Relaxed structures: CoNiAl2

Biaxial strain was applied to CoNiAl2 in the (100) plane. Positive strain is tensile. The atoms and the rest of the lattice relaxed, so that the only stress is the imposed one.

CoNiAl2 (P4/mmm), -1.2% biaxial strain in the (100) plane, relaxed in PBEsol (VASP):
{"group": "Pmmm", "cell": {"a": 2.793, "b": 2.873, "c": 5.686}, "sites": [["Al", "2q", 0, 0, 0.2465], ["Co", "1f", 0.5, 0.5, 0], ["Ni", "1h", 0.5, 0.5, 0.5]]}

CoNiAl2 (P4/mmm), +1.2% biaxial strain in the (100) plane, relaxed in PBEsol (VASP):
{"group": "Pmmm", "cell": {"a": 2.79, "b": 2.861, "c": 5.824}, "sites": [["Al", "2q", 0, 0, 0.2459], ["Co", "1f", 0.5, 0.5, 0], ["Ni", "1h", 0.5, 0.5, 0.5]]}

CoNiAl2 (P4/mmm), +2.4% biaxial strain in the (100) plane, relaxed in PBEsol (VASP):
{"group": "Pmmm", "cell": {"a": 2.761, "b": 2.895, "c": 5.893}, "sites": [["Al", "2q", 0, 0, 0.2452], ["Co", "1f", 0.5, 0.5, 0], ["Ni", "1h", 0.5, 0.5, 0.5]]}

CoNiAl2 (P4/mmm), +2.4% biaxial strain in the (100) plane, other dimensions held, relaxed in PBEsol (VASP):
{"group": "Pmmm", "cell": {"a": 2.827, "b": 2.895, "c": 5.893}, "sites": [["Al", "2q", 0, 0, 0.2455], ["Co", "1f", 0.5, 0.5, 0], ["Ni", "1h", 0.5, 0.5, 0.5]]}
